Relaxed structures: YIrGe

Films of YIrGe with (010) faces were cut to different thicknesses. Each has the bulk's composition, and bare surfaces. The in-plane lattice was held at the bulk's, and all atoms relaxed.

YIrGe (Pnma), relaxed in r2SCAN+SOC:
{"group": "Pnma", "cell": {"a": 6.872, "b": 4.282, "c": 7.61}, "sites": [["Ge", "4c", 0.207, 0.75, 0.6103], ["Ir", "4c", 0.1592, 0.25, 0.4351], ["Y", "4c", 0.0051, 0.25, 0.8083]]}

The (010) surface of YIrGe (Pnma), 4.3 Å film, relaxed in r2SCAN:
12
Lattice="7.599 0 0 0 6.8742 0 0 0 15.1305" pbc="T T F"
Ge 4.994 1.096 6.288
Ge 6.405 4.533 6.288
Y 1.198 0.13 6.448
Y 2.601 3.567 6.448
Ir 7.013 2.219 7.137
Ir 4.385 5.656 7.137
Ir 3.214 1.218 7.994
Ir 0.586 4.655 7.994
Y 4.998 3.308 8.682
Y 6.401 6.745 8.682
Ge 1.194 2.341 8.842
Ge 2.605 5.779 8.842

The (010) surface of YIrGe (Pnma), 4.3 Å film, relaxed in PBEsol:
12
Lattice="7.5464 0 0 0 6.811 0 0 0 15.1305" pbc="T T F"
Ge 4.949 1.105 6.259
Ge 6.371 4.511 6.259
Y 1.228 0.112 6.479
Y 2.545 3.518 6.479
Ir 6.984 2.2 7.104
Ir 4.336 5.605 7.104
Ir 3.211 1.206 8.027
Ir 0.563 4.611 8.027
Y 5.001 3.293 8.652
Y 6.318 6.699 8.652
Ge 1.176 2.3 8.872
Ge 2.597 5.706 8.872

The (010) surface of YIrGe (Pnma), 6.4 Å film, relaxed in r2SCAN:
18
Lattice="7.599 0 0 0 6.8742 0 0 0 17.261" pbc="T T F"
Ge 4.304 1.071 6.407
Ge 7.094 4.508 6.407
Y 1.282 0.224 6.532
Y 2.518 3.661 6.532
Ir 6.671 2.045 6.604
Ir 4.727 5.482 6.604
Ir 2.877 1.555 8.631
Ge 0.547 2.431 8.631
Y 5.277 3.387 8.631
Ir 0.923 4.993 8.631
Ge 3.253 5.868 8.631
Y 6.121 6.824 8.631
Y 1.282 0.224 10.729
Ir 6.671 2.045 10.657
Y 2.518 3.661 10.729
Ir 4.727 5.482 10.657
Ge 4.304 1.071 10.854
Ge 7.094 4.508 10.854

The (010) surface of YIrGe (Pnma), 6.4 Å film, relaxed in PBEsol:
18
Lattice="7.5464 0 0 0 6.811 0 0 0 17.261" pbc="T T F"
Ge 4.275 1.065 6.413
Ge 7.044 4.471 6.413
Y 1.28 0.221 6.547
Y 2.493 3.626 6.547
Ir 6.627 2.016 6.611
Ir 4.693 5.422 6.611
Ir 2.875 1.55 8.631
Ge 0.54 2.413 8.631
Y 5.235 3.357 8.631
Ir 0.898 4.955 8.631
Ge 3.233 5.819 8.631
Y 6.085 6.762 8.631
Y 1.28 0.221 10.714
Ir 6.627 2.016 10.65
Y 2.493 3.626 10.714
Ir 4.693 5.422 10.65
Ge 4.275 1.065 10.848
Ge 7.044 4.471 10.848

The (010) surface of YIrGe (Pnma), 8.5 Å film, relaxed in r2SCAN:
24
Lattice="7.599 0 0 0 6.8742 0 0 0 19.3915" pbc="T T F"
Ge 4.884 1.327 6.283
Ge 6.514 4.764 6.283
Y 1.308 0.083 6.63
Y 2.492 3.52 6.63
Ir 6.982 2.425 6.735
Ir 4.416 5.862 6.735
Ir 3.243 1.343 8.302
Ir 0.556 4.78 8.302
Ge 0.709 2.165 8.721
Y 5.267 3.42 8.734
Ge 3.091 5.602 8.721
Y 6.132 6.857 8.734
Y 1.467 0.017 10.657
Ge 4.508 1.272 10.671
Y 2.332 3.454 10.657
Ge 6.89 4.709 10.671
Ir 7.043 2.094 11.09
Ir 4.356 5.531 11.09
Ir 3.183 1.012 12.657
Ir 0.617 4.449 12.657
Y 5.107 3.354 12.761
Y 6.291 6.791 12.761
Ge 1.085 2.11 13.109
Ge 2.715 5.548 13.109

The (010) surface of YIrGe (Pnma), 8.5 Å film, relaxed in PBEsol:
24
Lattice="7.5464 0 0 0 6.811 0 0 0 19.3915" pbc="T T F"
Ge 4.849 1.328 6.282
Ge 6.471 4.733 6.282
Y 1.305 0.081 6.643
Y 2.468 3.486 6.643
Ir 6.961 2.402 6.749
Ir 4.358 5.808 6.749
Ir 3.222 1.32 8.323
Ir 0.551 4.726 8.323
Ge 0.718 2.133 8.746
Y 5.224 3.395 8.714
Ge 3.055 5.539 8.746
Y 6.095 6.801 8.714
Ge 4.492 1.272 10.645
Ge 6.828 4.678 10.645
Y 1.451 0.01 10.678
Y 2.322 3.416 10.678
Ir 6.996 2.085 11.068
Ir 4.324 5.491 11.068
Ir 3.188 1.003 12.642
Ir 0.585 4.409 12.642
Y 5.078 3.325 12.749
Y 6.241 6.73 12.749
Ge 1.075 2.078 13.109
Ge 2.698 5.483 13.109

The (010) surface of YIrGe (Pnma), 8.5 Å film, relaxed in r2SCAN+SOC:
24
Lattice="7.6097 0 0 0 6.8724 0 0 0 19.3915" pbc="T T F"
Ge 4.91 1.33 6.284
Ge 6.505 4.766 6.284
Y 1.307 0.072 6.629
Y 2.497 3.509 6.629
Ir 7.005 2.437 6.74
Ir 4.41 5.873 6.74
Ir 3.255 1.334 8.303
Ir 0.55 4.771 8.303
Ge 0.718 2.158 8.723
Y 5.27 3.426 8.733
Ge 3.087 5.595 8.723
Y 6.144 6.862 8.733
Y 1.466 0.01 10.659
Ge 4.523 1.278 10.669
Y 2.339 3.446 10.659
Ge 6.892 4.714 10.669
Ir 7.059 2.102 11.089
Ir 4.355 5.538 11.089
Ir 3.2 0.999 12.652
Ir 0.605 4.436 12.652
Y 5.112 3.364 12.762
Y 6.302 6.8 12.762
Ge 1.105 2.106 13.108
Ge 2.7 5.542 13.108
